Relaxed structures: ScHf5

In ScHf5, every Hf atom was replaced by Ti or Ta. Each began in the structure of ScHf5, and the atoms and the lattice relaxed within its symmetry.

ScHf5 (P-62m), relaxed in OFR2 (VASP):
{"group": "P-62m", "cell": {"a": 5.516, "c": 5.002}, "sites": [["Hf", "2c", "1/3", "2/3", 0], ["Hf", "3g", 0, 0.6606, 0.5], ["Sc", "1a", 0, 0, 0]]}

ScHf5 (P-62m), relaxed in LAK (VASP):
{"group": "P-62m", "cell": {"a": 5.648, "c": 5.118}, "sites": [["Hf", "2c", "1/3", "2/3", 0], ["Hf", "3g", 0, 0.6618, 0.5], ["Sc", "1a", 0, 0, 0]]}

ScHf5 (P-62m), relaxed in vdW-DF (SIESTA):
{"group": "P-62m", "cell": {"a": 5.599, "c": 5.084}, "sites": [["Hf", "2c", "1/3", "2/3", 0], ["Hf", "3g", 0, 0.661, 0.5], ["Sc", "1a", 0, 0, 0]]}

ScTi5 (P-62m), relaxed in PBEsol (our DFT code):
{"group": "P-62m", "cell": {"a": 5.143, "c": 4.618}, "sites": [["Sc", "1a", 0, 0, 0], ["Ti", "2c", "1/3", "2/3", 0], ["Ti", "3g", 0, 0.6474, 0.5]]}

ScTi5 (P-62m), relaxed in OFR2 (VASP):
{"group": "P-62m", "cell": {"a": 5.169, "c": 4.656}, "sites": [["Sc", "1a", 0, 0, 0], ["Ti", "2c", "1/3", "2/3", 0], ["Ti", "3g", 0, 0.6487, 0.5]]}

ScTi5 (P-62m), relaxed in LAK (VASP):
{"group": "P-62m", "cell": {"a": 5.274, "c": 4.749}, "sites": [["Sc", "1a", 0, 0, 0], ["Ti", "2c", "1/3", "2/3", 0], ["Ti", "3g", 0, 0.6504, 0.5]]}

ScTi5 (P-62m), relaxed in vdW-DF (SIESTA):
{"group": "P-62m", "cell": {"a": 5.25, "c": 4.714}, "sites": [["Sc", "1a", 0, 0, 0], ["Ti", "2c", "1/3", "2/3", 0], ["Ti", "3g", 0, 0.6477, 0.5]]}

ScTa5 (P-62m), unstable to distortion according to a learned potential, relaxed in PBEsol (our DFT code):
{"group": "P-62m", "cell": {"a": 5.112, "c": 4.932}, "sites": [["Sc", "1a", 0, 0, 0], ["Ta", "2c", "1/3", "2/3", 0], ["Ta", "3g", 0, 0.6472, 0.5]]}

ScTa5 (P-62m), unstable to distortion according to a learned potential, relaxed in OFR2 (VASP):
{"group": "P-62m", "cell": {"a": 5.147, "c": 4.924}, "sites": [["Sc", "1a", 0, 0, 0], ["Ta", "2c", "1/3", "2/3", 0], ["Ta", "3g", 0, 0.6439, 0.5]]}

ScTa5 (P-62m), unstable to distortion according to a learned potential, relaxed in LAK (VASP):
{"group": "P-62m", "cell": {"a": 5.294, "c": 4.975}, "sites": [["Sc", "1a", 0, 0, 0], ["Ta", "2c", "1/3", "2/3", 0], ["Ta", "3g", 0, 0.6352, 0.5]]}

ScTa5 (P-62m), unstable to distortion according to a learned potential, relaxed in vdW-DF (SIESTA):
{"group": "P-62m", "cell": {"a": 5.209, "c": 5.007}, "sites": [["Sc", "1a", 0, 0, 0], ["Ta", "2c", "1/3", "2/3", 0], ["Ta", "3g", 0, 0.6448, 0.5]]}

ScTi5 (P-62m), held on the lattice of ScHf5, relaxed in r2SCAN (our DFT code):
{"group": "P-62m", "cell": {"a": 5.567, "c": 5.038}, "sites": [["Sc", "1a", 0, 0, 0], ["Ti", "2c", "1/3", "2/3", 0], ["Ti", "3g", 0, 0.6244, 0.5]]}

ScTi5 (P-62m), held on the lattice of ScHf5, relaxed in PBEsol (our DFT code):
{"group": "P-62m", "cell": {"a": 5.495, "c": 4.985}, "sites": [["Sc", "1a", 0, 0, 0], ["Ti", "2c", "1/3", "2/3", 0], ["Ti", "3g", 0, 0.6251, 0.5]]}

ScTi5 (P-62m), held on the lattice of ScHf5, relaxed in OFR2 (VASP):
{"group": "P-62m", "cell": {"a": 5.516, "c": 5.002}, "sites": [["Sc", "1a", 0, 0, 0], ["Ti", "2c", "1/3", "2/3", 0], ["Ti", "3g", 0, 0.6303, 0.5]]}

ScTi5 (P-62m), held on the lattice of ScHf5, relaxed in LAK (VASP):
{"group": "P-62m", "cell": {"a": 5.648, "c": 5.118}, "sites": [["Sc", "1a", 0, 0, 0], ["Ti", "2c", "1/3", "2/3", 0], ["Ti", "3g", 0, 0.6323, 0.5]]}

ScTi5 (P-62m), held on the lattice of ScHf5, relaxed in vdW-DF (SIESTA):
{"group": "P-62m", "cell": {"a": 5.599, "c": 5.084}, "sites": [["Sc", "1a", 0, 0, 0], ["Ti", "2c", "1/3", "2/3", 0], ["Ti", "3g", 0, 0.6273, 0.5]]}
